Computed properties of Cs2TlMnH6 (Fm-3m)

Cs2TlMnH6 was derived from Cs2TlMnF6 (Fm-3m; itself made from Cs2TlFeF6 by substitution) by replacing F by H.

How was it computed?
PBEsol: plane-wave DFT (GPAW), gave the structure
MS2: meta-GGA DFT (GPAW), at the PBEsol geometry
revPBE: plane-wave DFT (Quantum ESPRESSO), at the PBEsol geometry

Computing times, on virtual CPUs of a shared server
Method | k-points | One run
PBEsol (GPAW) | 6×6×6 | 2.9 min on 2 CPUs
revPBE (Quantum ESPRESSO) | 6×6×6 | not given
MS2 (GPAW) | 6×6×6 | 4.9 min on 4 CPUs
One run is the wall time to compute the 10-atom cell from scratch, at fixed geometry with those k-points, plus any analysis of its bands, orbitals and charges, which differs between methods.

The density of states is a broadened average over interpolated bands, and can be 20% or more from the value at the Fermi level itself. The formation energy's elemental references include antiferromagnetic fcc Mn. Bulk Cs2TlMnH6 was computed with parallel spins. At its relaxed geometry under PBEsol, one antiparallel start ends about 30 meV per magnetic atom higher, and no other order was tried.

Where are the atoms?
The crystal is cubic (Fm-3m). Its primitive cell in POSCAR format:
Cs2TlMnH6
1.0
0 4.3442 4.3442
4.3442 0 4.3442
4.3442 4.3442 0
H Mn Cs Tl
6 1 2 1
Direct
0.1989 0.8011 0.1989
0.1989 0.8011 0.8011
0.8011 0.1989 0.1989
0.8011 0.8011 0.1989
0.1989 0.1989 0.8011
0.8011 0.1989 0.8011
0 0 0
0.25 0.25 0.25
0.75 0.75 0.75
0.5 0.5 0.5

What does the calculation predict?
Method | Formation energy (eV/atom) | Spin moment per atom (μB) | Volume per atom (Å³) | Density of states at E_F (states/eV per atom)
PBEsol | −0.033 | 0.36 | 16.40 | 0.43
MS2 | n/a | 0.40 | n/a | 0.13
revPBE | n/a | 0.39 | n/a | 0.25

It has no band gap in PBEsol, and the states at the Fermi level are mainly Mn d. Local-orbital vdW-DF-C09 in the program SIESTA disagrees on the formation energy, giving −0.165 eV/atom.